Relaxed structures: HfSiC2

In HfSiC2, every Hf atom was replaced by Ti or Zr. Each began in the structure of HfSiC2, and the atoms and the lattice relaxed within its symmetry.

HfSiC2 (P3m1), unstable to distortion according to a learned potential, relaxed in r2SCAN (VASP):
{"group": "P3m1", "cell": {"a": 3.298, "c": 22.189}, "sites": [["C", "1a", 0, 0, 0.0898], ["C", "1a", 0, 0, 0.5896], ["C", "1b", "1/3", "2/3", 0.3664], ["C", "1b", "1/3", "2/3", 0.7012], ["C", "1b", "1/3", "2/3", 0.9513], ["C", "1c", "2/3", "1/3", 0.2279], ["C", "1c", "2/3", "1/3", 0.4777], ["C", "1c", "2/3", "1/3", 0.8401], ["Hf", "1a", 0, 0, 0.9919], ["Hf", "1b", "1/3", "2/3", 0.2667], ["Hf", "1c", "2/3", "1/3", 0.1297], ["Hf", "1c", "2/3", "1/3", 0.7407], ["Si", "1a", 0, 0, 0.5041], ["Si", "1b", "1/3", "2/3", 0.6167], ["Si", "1b", "1/3", "2/3", 0.8663], ["Si", "1c", "2/3", "1/3", 0.3919]]}

HfSiC2 (P3m1), unstable to distortion according to a learned potential, relaxed in PBE (GPAW):
{"group": "P3m1", "cell": {"a": 3.319, "c": 22.375}, "sites": [["C", "1a", 0, 0, 0.0899], ["C", "1a", 0, 0, 0.5894], ["C", "1b", "1/3", "2/3", 0.3667], ["C", "1b", "1/3", "2/3", 0.7008], ["C", "1b", "1/3", "2/3", 0.951], ["C", "1c", "2/3", "1/3", 0.2281], ["C", "1c", "2/3", "1/3", 0.4778], ["C", "1c", "2/3", "1/3", 0.84], ["Hf", "1a", 0, 0, 0.9921], ["Hf", "1b", "1/3", "2/3", 0.2671], ["Hf", "1c", "2/3", "1/3", 0.1301], ["Hf", "1c", "2/3", "1/3", 0.7407], ["Si", "1a", 0, 0, 0.504], ["Si", "1b", "1/3", "2/3", 0.6164], ["Si", "1b", "1/3", "2/3", 0.866], ["Si", "1c", "2/3", "1/3", 0.392]]}

TiSiC2 (P3m1), relaxed in r2SCAN (VASP):
{"group": "P3m1", "cell": {"a": 3.184, "c": 21.337}, "sites": [["C", "1a", 0, 0, 0.092], ["C", "1a", 0, 0, 0.591], ["C", "1b", "1/3", "2/3", 0.3578], ["C", "1b", "1/3", "2/3", 0.7079], ["C", "1b", "1/3", "2/3", 0.9578], ["C", "1c", "2/3", "1/3", 0.225], ["C", "1c", "2/3", "1/3", 0.4739], ["C", "1c", "2/3", "1/3", 0.8419], ["Si", "1a", 0, 0, 0.502], ["Si", "1b", "1/3", "2/3", 0.6196], ["Si", "1b", "1/3", "2/3", 0.869], ["Si", "1c", "2/3", "1/3", 0.3845], ["Ti", "1a", 0, 0, 0.9958], ["Ti", "1b", "1/3", "2/3", 0.2604], ["Ti", "1c", "2/3", "1/3", 0.1286], ["Ti", "1c", "2/3", "1/3", 0.7447]]}

ZrSiC2 (P3m1), unstable to distortion according to a learned potential, relaxed in r2SCAN (VASP) (doubtful):
{"group": "P3m1", "cell": {"a": 3.311, "c": 22.451}, "sites": [["C", "1a", 0, 0, 0.0894], ["C", "1a", 0, 0, 0.5891], ["C", "1b", "1/3", "2/3", 0.3689], ["C", "1b", "1/3", "2/3", 0.6992], ["C", "1b", "1/3", "2/3", 0.9494], ["C", "1c", "2/3", "1/3", 0.2288], ["C", "1c", "2/3", "1/3", 0.4786], ["C", "1c", "2/3", "1/3", 0.8398], ["Si", "1a", 0, 0, 0.5044], ["Si", "1b", "1/3", "2/3", 0.6156], ["Si", "1b", "1/3", "2/3", 0.8653], ["Si", "1c", "2/3", "1/3", 0.3935], ["Zr", "1a", 0, 0, 0.9912], ["Zr", "1b", "1/3", "2/3", 0.2685], ["Zr", "1c", "2/3", "1/3", 0.1304], ["Zr", "1c", "2/3", "1/3", 0.7399]]}

ZrSiC2 (P3m1), unstable to distortion according to a learned potential, relaxed in PBE (GPAW):
{"group": "P3m1", "cell": {"a": 3.319, "c": 22.501}, "sites": [["C", "1a", 0, 0, 0.0897], ["C", "1a", 0, 0, 0.5892], ["C", "1b", "1/3", "2/3", 0.368], ["C", "1b", "1/3", "2/3", 0.6998], ["C", "1b", "1/3", "2/3", 0.9501], ["C", "1c", "2/3", "1/3", 0.2286], ["C", "1c", "2/3", "1/3", 0.4782], ["C", "1c", "2/3", "1/3", 0.84], ["Si", "1a", 0, 0, 0.504], ["Si", "1b", "1/3", "2/3", 0.6157], ["Si", "1b", "1/3", "2/3", 0.8655], ["Si", "1c", "2/3", "1/3", 0.3926], ["Zr", "1a", 0, 0, 0.9919], ["Zr", "1b", "1/3", "2/3", 0.2679], ["Zr", "1c", "2/3", "1/3", 0.1305], ["Zr", "1c", "2/3", "1/3", 0.7403]]}

TiSiC2 (P3m1), held on the lattice of HfSiC2, relaxed in r2SCAN (VASP):
{"group": "P3m1", "cell": {"a": 3.298, "c": 22.189}, "sites": [["C", "1a", 0, 0, 0.0921], ["C", "1a", 0, 0, 0.5911], ["C", "1b", "1/3", "2/3", 0.3575], ["C", "1b", "1/3", "2/3", 0.7081], ["C", "1b", "1/3", "2/3", 0.9584], ["C", "1c", "2/3", "1/3", 0.2249], ["C", "1c", "2/3", "1/3", 0.4741], ["C", "1c", "2/3", "1/3", 0.8418], ["Si", "1a", 0, 0, 0.5024], ["Si", "1b", "1/3", "2/3", 0.62], ["Si", "1b", "1/3", "2/3", 0.8696], ["Si", "1c", "2/3", "1/3", 0.3849], ["Ti", "1a", 0, 0, 0.9954], ["Ti", "1b", "1/3", "2/3", 0.2596], ["Ti", "1c", "2/3", "1/3", 0.128], ["Ti", "1c", "2/3", "1/3", 0.744]]}

TiSiC2 (P3m1), held on the lattice of HfSiC2, relaxed in PBE (GPAW):
{"group": "P3m1", "cell": {"a": 3.319, "c": 22.375}, "sites": [["C", "1a", 0, 0, 0.0924], ["C", "1a", 0, 0, 0.5912], ["C", "1b", "1/3", "2/3", 0.3569], ["C", "1b", "1/3", "2/3", 0.7084], ["C", "1b", "1/3", "2/3", 0.9589], ["C", "1c", "2/3", "1/3", 0.2247], ["C", "1c", "2/3", "1/3", 0.4739], ["C", "1c", "2/3", "1/3", 0.8418], ["Si", "1a", 0, 0, 0.5022], ["Si", "1b", "1/3", "2/3", 0.6201], ["Si", "1b", "1/3", "2/3", 0.8698], ["Si", "1c", "2/3", "1/3", 0.3844], ["Ti", "1a", 0, 0, 0.996], ["Ti", "1b", "1/3", "2/3", 0.2591], ["Ti", "1c", "2/3", "1/3", 0.128], ["Ti", "1c", "2/3", "1/3", 0.7443]]}
